Relaxed structures: PbTiN2

Hydrostatic pressure was applied to PbTiN2. The atoms and the lattice relaxed at each pressure.

PbTiN2 (R-3m), at 2 GPa, relaxed in PBE (VASP):
{"group": "R-3m", "cell": {"a": 3.182, "c": 17.905}, "sites": [["N", "6c", 0, 0, 0.2736], ["Pb", "3b", 0, 0, 0.5], ["Ti", "3a", 0, 0, 0]]}

PbTiN2 (R-3m), at 4 GPa, relaxed in PBE (VASP):
{"group": "R-3m", "cell": {"a": 3.17, "c": 17.837}, "sites": [["N", "6c", 0, 0, 0.2734], ["Pb", "3b", 0, 0, 0.5], ["Ti", "3a", 0, 0, 0]]}

PbTiN2 (R-3m), at 6 GPa, relaxed in PBE (VASP):
{"group": "R-3m", "cell": {"a": 3.157, "c": 17.774}, "sites": [["N", "6c", 0, 0, 0.2732], ["Pb", "3b", 0, 0, 0.5], ["Ti", "3a", 0, 0, 0]]}

PbTiN2 (R-3m), at 8 GPa, relaxed in PBE (VASP):
{"group": "R-3m", "cell": {"a": 3.146, "c": 17.714}, "sites": [["N", "6c", 0, 0, 0.273], ["Pb", "3b", 0, 0, 0.5], ["Ti", "3a", 0, 0, 0]]}
